Relaxed structures: AsP5

One point defect at a time was put into a sheet of AsP5: P vacancy (site 4 of 5); P-on-As antisite. The perfect cell has 30 atoms. Its lattice was held, and the atoms relaxed.

A sheet of AsP5, relaxed in HSE06 (VASP):
30
Lattice="-8.9152 6.3452 0 -4.9051 -9.7817 0 0 0 16.224" pbc="T T F"
As -5.79 -6.577 6.629
As -6.592 -3.352 6.629
As -7.394 -0.126 6.629
As -0.083 -0.021 6.629
As -8.197 3.099 6.629
P -11.984 -4.692 7.009
P -4.673 -4.587 7.009
P -12.786 -1.467 7.009
P -5.475 -1.361 7.009
P -6.277 1.864 7.009
P -8.697 -5.587 7.816
P -9.499 -2.362 7.816
P -2.187 -2.256 7.816
P -10.301 0.863 7.816
P -2.989 0.969 7.816
P -7.048 -6.89 8.614
P -7.85 -3.664 8.614
P -8.652 -0.439 8.614
P -1.341 -0.333 8.614
P -9.454 2.786 8.614
P -11.766 -4.638 9.208
P -4.455 -4.533 9.208
P -12.568 -1.413 9.208
P -5.257 -1.307 9.208
P -6.059 1.918 9.208
P -9.993 -5.91 9.599
P -10.795 -2.684 9.599
P -3.484 -2.579 9.599
P -11.597 0.541 9.599
P -4.286 0.647 9.599

A sheet of AsP5, relaxed in PBEsol (GPAW):
30
Lattice="-8.6611 6.4567 0 -4.6284 -9.7613 0 0 0 16.224" pbc="T T F"
As -5.505 -6.535 6.581
As -6.312 -3.292 6.581
As -7.118 -0.048 6.581
As -0.07 -0.018 6.581
As -7.925 3.196 6.581
P -11.415 -4.561 6.977
P -4.367 -4.53 6.977
P -12.222 -1.317 6.977
P -5.174 -1.287 6.977
P -5.98 1.957 6.977
P -8.35 -5.52 7.83
P -9.157 -2.277 7.83
P -2.108 -2.246 7.83
P -9.963 0.967 7.83
P -2.915 0.997 7.83
P -6.682 -6.828 8.634
P -7.489 -3.584 8.634
P -8.295 -0.341 8.634
P -1.247 -0.31 8.634
P -9.102 2.903 8.634
P -11.386 -4.553 9.197
P -4.338 -4.523 9.197
P -12.192 -1.31 9.197
P -5.144 -1.279 9.197
P -5.951 1.964 9.197
P -9.604 -5.832 9.657
P -10.411 -2.589 9.657
P -3.363 -2.558 9.657
P -11.217 0.655 9.657
P -4.169 0.685 9.657

A sheet of AsP5, relaxed in BEEF-vdW (VASP):
30
Lattice="-9.0093 6.4264 0 -4.9502 -9.8976 0 0 0 16.224" pbc="T T F"
As -5.847 -6.654 6.596
As -6.658 -3.389 6.596
As -7.47 -0.124 6.596
As -0.085 -0.021 6.596
As -8.282 3.141 6.596
P -12.089 -4.739 6.986
P -4.703 -4.636 6.986
P -12.901 -1.475 6.986
P -5.515 -1.371 6.986
P -6.327 1.893 6.986
P -8.782 -5.65 7.827
P -9.594 -2.386 7.827
P -2.208 -2.282 7.827
P -10.406 0.879 7.827
P -3.02 0.982 7.827
P -7.116 -6.969 8.629
P -7.928 -3.705 8.629
P -8.74 -0.44 8.629
P -1.354 -0.337 8.629
P -9.551 2.825 8.629
P -11.89 -4.69 9.212
P -4.504 -4.587 9.212
P -12.702 -1.425 9.212
P -5.316 -1.322 9.212
P -6.128 1.943 9.212
P -10.1 -5.978 9.626
P -10.912 -2.713 9.626
P -3.527 -2.61 9.626
P -11.724 0.551 9.626
P -4.338 0.655 9.626

A neutral P vacancy (site 4 of 5) in a sheet of AsP5, 30-atom cell, spin-polarized, relaxed in HSE06 (VASP):
29
Lattice="-8.9152 6.3452 0 -4.9051 -9.7817 0 0 0 16.224" pbc="T T F"
As -5.798 -6.352 6.592
As -0.067 -0.017 6.551
As -8.097 2.897 6.592
As -6.783 -3.075 6.656
As -7.433 -0.46 6.656
P -3.894 -7.725 6.927
P -7.058 5.002 6.927
P -4.741 -4.27 7.078
P -6.189 1.552 7.078
P -8.741 -5.596 7.761
P -9.695 -2.411 7.809
P -2.094 -2.225 7.839
P -10.344 0.85 7.761
P -2.892 0.985 7.839
P -7.022 -6.801 8.569
P -7.995 -3.631 8.581
P -8.765 -0.536 8.581
P -1.207 -0.3 8.598
P -9.389 2.72 8.569
P -11.859 -4.726 9.129
P -12.691 -1.379 9.129
P -4.446 -4.407 9.267
P -5.992 1.811 9.267
P -10.044 -5.935 9.551
P -10.973 -2.729 9.583
P -5.028 -1.25 9.56
P -11.653 0.539 9.551
P -3.302 -2.558 9.695
P -4.115 0.714 9.695

A neutral P vacancy (site 4 of 5) in a sheet of AsP5, 30-atom cell, spin-polarized, relaxed in PBEsol (GPAW):
29
Lattice="-8.6611 6.4567 0 -4.6284 -9.7613 0 0 0 16.224" pbc="T T F"
As -5.502 -6.301 6.547
As -0.048 -0.012 6.536
As -7.812 2.99 6.547
As -6.472 -3.009 6.616
As -7.127 -0.373 6.616
P -11.375 -4.643 6.894
P -12.225 -1.225 6.894
P -4.423 -4.214 7.055
P -5.881 1.652 7.055
P -8.401 -5.542 7.764
P -9.375 -2.331 7.812
P -10.019 0.962 7.764
P -1.992 -2.195 7.858
P -2.788 1.007 7.858
P -6.653 -6.734 8.587
P -7.648 -3.555 8.581
P -8.423 -0.441 8.581
P -9.032 2.834 8.587
P -1.085 -0.27 8.658
P -11.476 -4.65 9.102
P -12.318 -1.266 9.102
P -4.331 -4.389 9.261
P -5.883 1.849 9.261
P -4.959 -1.233 9.514
P -9.649 -5.863 9.611
P -10.601 -2.636 9.641
P -11.271 0.661 9.611
P -3.203 -2.517 9.741
P -4.009 0.724 9.741

A neutral P vacancy (site 4 of 5) in a sheet of AsP5, 30-atom cell, spin-polarized, relaxed in r2SCAN (VASP):
29
Lattice="-8.9824 6.3628 0 -4.9562 -9.8288 0 0 0 16.224" pbc="T T F"
As -5.852 -6.403 6.586
As -6.833 -3.109 6.649
As -7.494 -0.453 6.649
As -0.069 -0.017 6.55
As -8.169 2.916 6.586
P -3.938 -7.771 6.929
P -7.119 5.022 6.929
P -4.793 -4.315 7.067
P -6.256 1.567 7.067
P -8.81 -5.627 7.769
P -9.756 -2.426 7.82
P -2.122 -2.239 7.839
P -10.42 0.845 7.769
P -2.923 0.984 7.839
P -7.091 -6.846 8.572
P -8.05 -3.656 8.584
P -8.825 -0.54 8.584
P -1.234 -0.307 8.599
P -9.471 2.727 8.572
P -11.942 -4.748 9.139
P -12.775 -1.398 9.139
P -4.481 -4.44 9.262
P -6.039 1.824 9.262
P -5.086 -1.265 9.548
P -10.131 -5.971 9.559
P -11.051 -2.748 9.593
P -11.747 0.53 9.559
P -3.359 -2.573 9.688
P -4.173 0.7 9.688

A neutral P vacancy (site 4 of 5) in a sheet of AsP5, 30-atom cell, spin-polarized, relaxed in BEEF-vdW (VASP):
29
Lattice="-9.0093 6.4264 0 -4.9502 -9.8976 0 0 0 16.224" pbc="T T F"
As -0.07 -0.017 6.525
As -5.851 -6.448 6.556
As -6.834 -3.133 6.623
As -7.506 -0.433 6.623
As -8.19 2.956 6.556
P -12.066 -4.816 6.913
P -12.917 -1.396 6.913
P -4.766 -4.34 7.052
P -6.244 1.602 7.052
P -8.824 -5.659 7.772
P -9.766 -2.429 7.823
P -2.134 -2.252 7.839
P -10.447 0.867 7.772
P -2.94 0.99 7.839
P -7.095 -6.893 8.576
P -8.055 -3.676 8.594
P -8.838 -0.525 8.594
P -1.24 -0.308 8.607
P -9.497 2.767 8.576
P -11.968 -4.768 9.141
P -12.808 -1.393 9.141
P -4.499 -4.472 9.268
P -6.07 1.844 9.268
P -10.142 -6.002 9.583
P -11.066 -2.752 9.613
P -5.11 -1.271 9.561
P -11.772 0.553 9.583
P -3.365 -2.588 9.715
P -4.185 0.711 9.715

A neutral P-on-As antisite in a sheet of AsP5, 30-atom cell, relaxed in HSE06 (VASP):
30
Lattice="-8.9152 6.3452 0 -4.9051 -9.7817 0 0 0 16.224" pbc="T T F"
As -5.792 -6.604 6.626
As -6.587 -3.363 6.61
As -7.395 -0.114 6.61
As -8.21 3.122 6.626
P -0.05 -0.012 6.78
P -4.665 -4.608 6.994
P -5.475 -1.361 6.986
P -6.28 1.886 6.994
P -12.06 -4.643 7.059
P -12.83 -1.547 7.059
P -8.704 -5.582 7.801
P -9.496 -2.361 7.811
P -2.179 -2.25 7.793
P -10.305 0.855 7.801
P -2.979 0.967 7.793
P -7.059 -6.887 8.602
P -7.843 -3.666 8.599
P -8.646 -0.434 8.599
P -1.321 -0.329 8.601
P -9.463 2.779 8.602
P -4.447 -4.532 9.193
P -5.259 -1.308 9.185
P -6.051 1.922 9.193
P -11.761 -4.632 9.256
P -12.56 -1.416 9.256
P -9.985 -5.909 9.593
P -10.774 -2.679 9.616
P -3.482 -2.572 9.575
P -11.59 0.545 9.593
P -4.281 0.642 9.575

A neutral P-on-As antisite in a sheet of AsP5, 30-atom cell, relaxed in PBEsol (GPAW):
30
Lattice="-8.6611 6.4567 0 -4.6284 -9.7613 0 0 0 16.224" pbc="T T F"
As -5.504 -6.564 6.574
As -6.306 -3.304 6.567
As -7.119 -0.034 6.567
As -7.937 3.222 6.574
P -0.032 -0.008 6.722
P -4.359 -4.553 6.967
P -11.491 -4.51 7.034
P -12.265 -1.397 7.034
P -5.175 -1.287 6.957
P -5.984 1.981 6.967
P -8.358 -5.512 7.815
P -9.148 -2.275 7.827
P -2.11 -2.245 7.795
P -9.966 0.955 7.815
P -2.916 0.995 7.795
P -6.697 -6.828 8.613
P -7.478 -3.586 8.623
P -8.287 -0.334 8.623
P -1.24 -0.308 8.603
P -9.115 2.897 8.613
P -4.329 -4.525 9.186
P -5.148 -1.28 9.175
P -5.944 1.97 9.186
P -11.379 -4.546 9.257
P -12.183 -1.313 9.257
P -3.36 -2.552 9.628
P -4.164 0.682 9.628
P -9.591 -5.831 9.652
P -10.383 -2.582 9.675
P -11.205 0.66 9.652

A neutral P-on-As antisite in a sheet of AsP5, 30-atom cell, relaxed in r2SCAN (VASP):
30
Lattice="-8.9824 6.3628 0 -4.9562 -9.8288 0 0 0 16.224" pbc="T T F"
As -5.846 -6.64 6.618
As -6.643 -3.384 6.603
As -7.454 -0.121 6.603
As -8.275 3.128 6.618
P -0.045 -0.011 6.78
P -4.718 -4.636 6.989
P -5.533 -1.376 6.979
P -6.34 1.886 6.989
P -12.177 -4.677 7.057
P -12.949 -1.571 7.057
P -8.779 -5.614 7.805
P -9.573 -2.38 7.816
P -2.198 -2.262 7.795
P -10.386 0.848 7.805
P -3.001 0.969 7.795
P -7.127 -6.925 8.602
P -7.913 -3.691 8.601
P -8.72 -0.445 8.601
P -1.336 -0.332 8.602
P -9.541 2.78 8.602
P -4.478 -4.554 9.196
P -5.294 -1.316 9.185
P -6.09 1.926 9.196
P -11.853 -4.662 9.26
P -12.656 -1.432 9.26
P -10.076 -5.946 9.597
P -10.868 -2.703 9.62
P -3.517 -2.588 9.576
P -11.687 0.535 9.597
P -4.319 0.639 9.576

A neutral P-on-As antisite in a sheet of AsP5, 30-atom cell, relaxed in BEEF-vdW (VASP):
30
Lattice="-9.0093 6.4264 0 -4.9502 -9.8976 0 0 0 16.224" pbc="T T F"
As -5.848 -6.686 6.591
As -6.653 -3.401 6.575
As -7.471 -0.111 6.575
As -8.298 3.168 6.591
P -0.044 -0.011 6.764
P -12.174 -4.684 7.047
P -4.696 -4.661 6.97
P -12.95 -1.564 7.047
P -5.517 -1.372 6.96
P -6.332 1.918 6.97
P -8.791 -5.644 7.809
P -9.592 -2.385 7.821
P -2.2 -2.276 7.798
P -10.411 0.87 7.809
P -3.01 0.981 7.798
P -7.128 -6.967 8.612
P -7.921 -3.707 8.611
P -8.734 -0.435 8.611
P -1.332 -0.331 8.611
P -9.561 2.817 8.612
P -4.496 -4.586 9.197
P -5.318 -1.322 9.186
P -6.12 1.947 9.197
P -11.884 -4.683 9.272
P -12.694 -1.428 9.272
P -10.089 -5.979 9.619
P -10.886 -2.707 9.646
P -3.523 -2.603 9.596
P -11.714 0.557 9.619
P -4.331 0.65 9.596
